Relaxed structures: Fe2IrZn

In Fe2IrZn, every Fe atom was replaced by Co, Cu or Mo. Each began in the structure of Fe2IrZn, and the atoms and the lattice relaxed within its symmetry.

Fe2IrZn (P4/mmm), spin-polarized, relaxed in PBEsol (our DFT code):
{"group": "P4/mmm", "cell": {"a": 3.644, "c": 3.784}, "sites": [["Fe", "2e", 0, 0.5, 0.5], ["Ir", "1a", 0, 0, 0], ["Zn", "1c", 0.5, 0.5, 0]]}

Fe2IrZn (P4/mmm), spin-polarized, relaxed in BEEF-vdW (VASP):
{"group": "P4/mmm", "cell": {"a": 3.714, "c": 3.867}, "sites": [["Fe", "2e", 0, 0.5, 0.5], ["Ir", "1a", 0, 0, 0], ["Zn", "1c", 0.5, 0.5, 0]]}

Fe2IrZn (P4/mmm), spin-polarized, relaxed in HSE06 (our DFT code):
{"group": "P4/mmm", "cell": {"a": 3.655, "c": 3.974}, "sites": [["Fe", "2e", 0, 0.5, 0.5], ["Ir", "1a", 0, 0, 0], ["Zn", "1c", 0.5, 0.5, 0]]}

Cu2IrZn (P4/mmm), relaxed in PBEsol (our DFT code):
{"group": "P4/mmm", "cell": {"a": 3.65, "c": 3.741}, "sites": [["Cu", "2e", 0, 0.5, 0.5], ["Ir", "1a", 0, 0, 0], ["Zn", "1c", 0.5, 0.5, 0]]}

Cu2IrZn (P4/mmm), relaxed in BEEF-vdW (VASP):
{"group": "P4/mmm", "cell": {"a": 3.721, "c": 3.848}, "sites": [["Cu", "2e", 0, 0.5, 0.5], ["Ir", "1a", 0, 0, 0], ["Zn", "1c", 0.5, 0.5, 0]]}

Cu2IrZn (P4/mmm), relaxed in HSE06 (our DFT code):
{"group": "P4/mmm", "cell": {"a": 3.658, "c": 3.84}, "sites": [["Cu", "2e", 0, 0.5, 0.5], ["Ir", "1a", 0, 0, 0], ["Zn", "1c", 0.5, 0.5, 0]]}

Mo2IrZn (P4/mmm), unstable to distortion according to a learned potential, relaxed in PBEsol (our DFT code):
{"group": "P4/mmm", "cell": {"a": 3.753, "c": 4.086}, "sites": [["Ir", "1a", 0, 0, 0], ["Mo", "2e", 0, 0.5, 0.5], ["Zn", "1c", 0.5, 0.5, 0]]}

Mo2IrZn (P4/mmm), unstable to distortion according to a learned potential, relaxed in BEEF-vdW (VASP):
{"group": "P4/mmm", "cell": {"a": 3.804, "c": 4.161}, "sites": [["Ir", "1a", 0, 0, 0], ["Mo", "2e", 0, 0.5, 0.5], ["Zn", "1c", 0.5, 0.5, 0]]}

Mo2IrZn (P4/mmm), unstable to distortion according to a learned potential, relaxed in HSE06 (our DFT code):
{"group": "P4/mmm", "cell": {"a": 3.747, "c": 4.133}, "sites": [["Ir", "1a", 0, 0, 0], ["Mo", "2e", 0, 0.5, 0.5], ["Zn", "1c", 0.5, 0.5, 0]]}

Mo2IrZn (P4/mmm), held on the lattice of Fe2IrZn, relaxed in r2SCAN (our DFT code):
{"group": "P4/mmm", "cell": {"a": 3.664, "c": 3.872}, "sites": [["Ir", "1a", 0, 0, 0], ["Mo", "2e", 0, 0.5, 0.5], ["Zn", "1c", 0.5, 0.5, 0]]}

Mo2IrZn (P4/mmm), held on the lattice of Fe2IrZn, relaxed in PBEsol (our DFT code):
{"group": "P4/mmm", "cell": {"a": 3.644, "c": 3.784}, "sites": [["Ir", "1a", 0, 0, 0], ["Mo", "2e", 0, 0.5, 0.5], ["Zn", "1c", 0.5, 0.5, 0]]}

Mo2IrZn (P4/mmm), held on the lattice of Fe2IrZn, relaxed in BEEF-vdW (VASP):
{"group": "P4/mmm", "cell": {"a": 3.714, "c": 3.867}, "sites": [["Ir", "1a", 0, 0, 0], ["Mo", "2e", 0, 0.5, 0.5], ["Zn", "1c", 0.5, 0.5, 0]]}

Mo2IrZn (P4/mmm), held on the lattice of Fe2IrZn, relaxed in HSE06 (our DFT code):
{"group": "P4/mmm", "cell": {"a": 3.656, "c": 3.974}, "sites": [["Ir", "1a", 0, 0, 0], ["Mo", "2e", 0, 0.5, 0.5], ["Zn", "1c", 0.5, 0.5, 0]]}
